Relaxed structures: CaZnGa3

Films of CaZnGa3 with (100) faces were cut to different thicknesses. Each has the bulk's composition, and bare surfaces. The in-plane lattice was held at the bulk's, and all atoms relaxed.

CaZnGa3 (I4mm), relaxed in PBEsol:
{"group": "I4mm", "cell": {"a": 4.135, "c": 10.987}, "sites": [["Ca", "2a", 0, 0, 0.0004], ["Ga", "2a", 0, 0, 0.3914], ["Ga", "4b", 0, 0.5, 0.2476], ["Zn", "2a", 0, 0, 0.6116]]}

CaZnGa3 (I4mm), relaxed in r2SCAN+SOC:
{"group": "I4mm", "cell": {"a": 4.159, "c": 11.034}, "sites": [["Ca", "2a", 0, 0, 0.0007], ["Ga", "2a", 0, 0, 0.3906], ["Ga", "4b", 0, 0.5, 0.2477], ["Zn", "2a", 0, 0, 0.6118]]}

The (100) surface of CaZnGa3 (I4mm), 4.1 Å film, relaxed in r2SCAN:
10
Lattice="11.034 0 0 0 4.1591 0 0 0 15.0672" pbc="T T F"
Zn 1.252 2.08 6.322
Ga 2.8 0 6.393
Ga 9.712 2.08 6.513
Ga 8.21 0 6.587
Ca 5.595 2.08 6.718
Ca 0.078 0 8.35
Ga 2.693 2.08 8.48
Ga 4.195 0 8.554
Zn 6.769 0 8.745
Ga 8.317 2.08 8.674

The (100) surface of CaZnGa3 (I4mm), 4.1 Å film, relaxed in PBEsol:
10
Lattice="10.9876 0 0 0 4.1351 0 0 0 15.0672" pbc="T T F"
Zn 1.264 2.068 6.323
Ga 2.805 0 6.412
Ga 9.675 2.068 6.472
Ga 8.154 0 6.563
Ca 5.556 2.068 6.754
Ca 0.062 0 8.313
Ga 2.66 2.068 8.504
Ga 4.181 0 8.596
Zn 6.758 0 8.744
Ga 8.299 2.068 8.655

The (100) surface of CaZnGa3 (I4mm), 4.1 Å film, relaxed in r2SCAN+SOC:
10
Lattice="11.0334 0 0 0 4.1584 0 0 0 15.0672" pbc="T T F"
Zn 1.252 2.079 6.323
Ga 2.801 0 6.394
Ga 9.712 2.079 6.514
Ga 8.208 0 6.587
Ca 5.595 2.079 6.717
Ca 0.078 0 8.35
Ga 2.692 2.079 8.481
Ga 4.195 0 8.553
Zn 6.769 0 8.744
Ga 8.317 2.079 8.673

The (100) surface of CaZnGa3 (I4mm), 6.2 Å film, relaxed in r2SCAN:
15
Lattice="11.034 0 0 0 4.1591 0 0 0 17.1345" pbc="T T F"
Ga 8.149 0 6.209
Ga 9.662 2.08 6.311
Zn 1.134 2.08 6.525
Ca 5.754 2.08 6.528
Ga 2.723 0 6.57
Ga 4.446 0 8.567
Zn 6.961 0 8.567
Ca 10.784 0 8.567
Ga 2.79 2.08 8.567
Ga 8.401 2.08 8.567
Ga 2.723 0 10.565
Zn 1.134 2.08 10.61
Ca 5.754 2.08 10.607
Ga 9.662 2.08 10.823
Ga 8.149 0 10.925

The (100) surface of CaZnGa3 (I4mm), 6.2 Å film, relaxed in PBEsol:
15
Lattice="10.9876 0 0 0 4.1351 0 0 0 17.1345" pbc="T T F"
Ga 8.1 0 6.224
Ga 9.624 2.068 6.303
Zn 1.13 2.068 6.529
Ga 2.717 0 6.561
Ca 5.719 2.068 6.554
Ga 4.433 0 8.567
Zn 6.937 0 8.567
Ca 10.752 0 8.567
Ga 2.771 2.068 8.567
Ga 8.381 2.068 8.567
Ga 2.717 0 10.573
Zn 1.13 2.068 10.606
Ca 5.719 2.068 10.581
Ga 9.624 2.068 10.832
Ga 8.1 0 10.91

The (100) surface of CaZnGa3 (I4mm), 6.2 Å film, relaxed in r2SCAN+SOC:
15
Lattice="11.0334 0 0 0 4.1584 0 0 0 17.1345" pbc="T T F"
Ga 8.15 0 6.213
Ga 9.663 2.079 6.313
Zn 1.134 2.079 6.526
Ca 5.753 2.079 6.529
Ga 2.723 0 6.572
Ga 4.445 0 8.567
Zn 6.958 0 8.567
Ca 10.785 0 8.567
Ga 2.789 2.079 8.567
Ga 8.398 2.079 8.567
Ga 2.723 0 10.563
Zn 1.134 2.079 10.609
Ca 5.753 2.079 10.605
Ga 9.663 2.079 10.822
Ga 8.15 0 10.921

The (100) surface of CaZnGa3 (I4mm), 8.3 Å film, relaxed in r2SCAN:
20
Lattice="11.034 0 0 0 4.1591 0 0 0 19.2017" pbc="T T F"
Zn 1.216 2.08 6.305
Ga 9.732 2.08 6.269
Ga 2.808 0 6.381
Ga 8.212 0 6.438
Ca 5.588 2.08 6.561
Ga 2.692 2.08 8.427
Ga 4.276 0 8.536
Ca 11.03 0 8.5
Ga 8.316 2.08 8.463
Zn 6.785 0 8.601
Zn 1.268 2.08 10.601
Ga 2.799 0 10.738
Ca 5.513 2.08 10.701
Ga 9.793 2.08 10.666
Ga 8.209 0 10.774
Ca 0.071 0 12.64
Ga 2.695 2.08 12.764
Ga 8.325 2.08 12.82
Ga 4.215 0 12.933
Zn 6.733 0 12.896

The (100) surface of CaZnGa3 (I4mm), 8.3 Å film, relaxed in PBEsol:
20
Lattice="10.9876 0 0 0 4.1351 0 0 0 19.2017" pbc="T T F"
Zn 1.221 2.068 6.319
Ga 9.702 2.068 6.269
Ga 2.802 0 6.366
Ga 8.155 0 6.418
Ca 5.555 2.068 6.578
Ga 2.672 2.068 8.449
Ga 4.265 0 8.536
Ca 10.982 0 8.51
Ga 8.29 2.068 8.475
Zn 6.758 0 8.595
Zn 1.264 2.068 10.607
Ga 2.796 0 10.727
Ca 5.488 2.068 10.692
Ga 9.759 2.068 10.665
Ga 8.166 0 10.752
Ca 0.061 0 12.623
Ga 2.661 2.068 12.784
Ga 8.295 2.068 12.836
Ga 4.208 0 12.933
Zn 6.715 0 12.883

The (100) surface of CaZnGa3 (I4mm), 8.3 Å film, relaxed in r2SCAN+SOC:
20
Lattice="11.0334 0 0 0 4.1584 0 0 0 19.2017" pbc="T T F"
Zn 1.216 2.079 6.308
Ga 9.731 2.079 6.271
Ga 2.806 0 6.383
Ga 8.213 0 6.438
Ca 5.588 2.079 6.561
Ga 2.693 2.079 8.429
Ga 4.277 0 8.535
Ca 11.029 0 8.501
Ga 8.314 2.079 8.466
Zn 6.784 0 8.6
Zn 1.268 2.079 10.602
Ga 2.798 0 10.736
Ca 5.512 2.079 10.701
Ga 9.794 2.079 10.667
Ga 8.21 0 10.772
Ca 0.071 0 12.641
Ga 2.697 2.079 12.764
Ga 8.323 2.079 12.819
Ga 4.215 0 12.931
Zn 6.733 0 12.894
